Relaxed structures: Sc4InN5

The amount of Zr in Sc4InN5 was varied, by putting it in place of one Sc atom (site 1 of 2) in cells of 40 and 10 atoms. In each cell the atoms and the lattice relaxed.

Zr substituting for Sc (site 1 of 2) in Sc4InN5 (R-3m), 6.25% Zr, relaxed in PBE (VASP):
{"group": "R3m", "cell": {"a": 6.462, "c": 39.356}, "sites": [["In", "3a", 0, 0, 0.9995], ["In", "9b", 0.1677, 0.3353, 0.3326], ["N", "3a", 0, 0, 0.1004], ["N", "3a", 0, 0, 0.2984], ["N", "3a", 0, 0, 0.5001], ["N", "3a", 0, 0, 0.7019], ["N", "3a", 0, 0, 0.8997], ["N", "9b", 0.0003, 0.5001, 0.8997], ["N", "9b", 0.0006, 0.5003, 0.4998], ["N", "9b", 0.0033, 0.5016, 0.1], ["N", "9b", 0.167, 0.3341, 0.6314], ["N", "9b", 0.1674, 0.3348, 0.0358], ["Sc", "3a", 0, 0, 0.1999], ["Sc", "3a", 0, 0, 0.5987], ["Sc", "3a", 0, 0, 0.8009], ["Sc", "9b", 0.0001, 0.5001, 0.1996], ["Sc", "9b", 0.0003, 0.5001, 0.5988], ["Sc", "9b", 0.0022, 0.5011, 0.8011], ["Sc", "9b", 0.1671, 0.3341, 0.7343], ["Zr", "3a", 0, 0, 0.4015]]}

Zr substituting for Sc (site 1 of 2) in Sc4InN5 (R-3m), 25% Zr, relaxed in PBE (VASP):
10
Lattice="-3.2379 0 0 1.619 -2.8041 0 1.619 0.9347 13.1974" pbc="T T T"
In 0 0 0.091
N 0 -1.869 1.39
Sc -1.619 -0.935 2.739
N 0 0 3.955
Sc 0 -1.869 5.319
N -1.619 -0.935 6.569
Sc 0 0 7.859
N 0 -1.869 9.208
Zr 1.619 -0.935 10.472
N 0 0 11.788
